YSc2AlN4 (Cccm)

This crystal was derived from YSc2AlN4 (I4/mmm; itself made from YSc3N4 by substitution) by rearranging the Sc and Y atoms into a pattern of space group Cccm.

VASP relaxed the cell in PBE, with PBE PAW potentials (N, Al, Sc_sv, Y_sv), a 520 eV cutoff, Gaussian smearing of 0.02 eV. That geometry also served for the hybrid r2SCAN0 (VASP). A copy was also relaxed with the machine-learned potential PET-OMAD-S+D3(BJ).

Computing times, on virtual CPUs of a shared server
Method | k-points | One run
PBE (VASP) | 5×5×4 | 6.5 min on 1 CPU
r2SCAN (VASP) | 5×5×4 | 4.3 min on 4 CPUs
r2SCAN0 (VASP) | 3×3×2 | 8.3 min on 8 CPUs
PET-OMAD-S+D3(BJ) | n/a | under 1 s on 1 CPU
One run is the wall time to compute the 16-atom cell from scratch, at fixed geometry with those k-points, plus any analysis of its bands, orbitals and charges, which differs between methods.

A machine-learned potential finds that this structure, once disturbed, distorts and gains at least 16 meV per atom.

The crystal is orthorhombic (Cccm). Its primitive cell in extended XYZ format, in Å:
16
Lattice="4.5009 0 3.2345 4.5009 0 -3.2345 0 6.4693 0" pbc="T T T"
N 4.554 1.617 1.617
N 4.448 4.852 -1.617
N 2.347 0 -0.067
N 6.848 3.235 0.067
N 4.448 1.617 -1.617
N 4.554 4.852 1.617
N 6.654 0 0.067
N 2.153 3.235 -0.067
Al 4.501 0 0
Al 0 3.235 0
Sc 2.25 1.617 -1.617
Sc 2.25 4.852 -1.617
Sc 0 0 0
Sc 4.501 3.235 0
Y 2.25 4.852 1.617
Y 2.25 1.617 1.617

At 0 K, PET-OMAD-S+D3(BJ) finds it unstable, with imaginary vibration at the zone centre (down to 161i cm⁻¹). In PBE another ordering, of space group P2, lies 39 meV/atom lower.

Band gap (eV): PBE gives 0.45, r2SCAN0 gives 2.52
Formation energy (eV/atom): PBE gives −1.497, PET-OMAD-S+D3(BJ) gives −1.792
Volume per atom (Å³): PBE gives 11.77, PET-OMAD-S+D3(BJ) gives 11.14
Bulk modulus (GPa): PET-OMAD-S+D3(BJ) gives 207

In PBE the gap is direct in this ordered cell; the valence edge is mainly N p; the conduction edge is mainly Sc d and Y d.